Relaxed structures: Ge3Si

In Ge3Si, every Si atom was replaced by C or Sn. Each began in the structure of Ge3Si, and the atoms and the lattice relaxed within its symmetry.

Ge3Si (P3m1), relaxed in PBEsol (GPAW):
{"group": "P3m1", "cell": {"a": 3.965, "c": 13.007}, "sites": [["Ge", "1a", 0, 0, 0.4067], ["Ge", "1a", 0, 0, 0.595], ["Ge", "1a", 0, 0, 0.9068], ["Ge", "1b", "1/3", "2/3", 0.1517], ["Ge", "1b", "1/3", "2/3", 0.3421], ["Ge", "1c", "2/3", "1/3", 0.66], ["Si", "1a", 0, 0, 0.0916], ["Si", "1c", "2/3", "1/3", 0.8461]]}
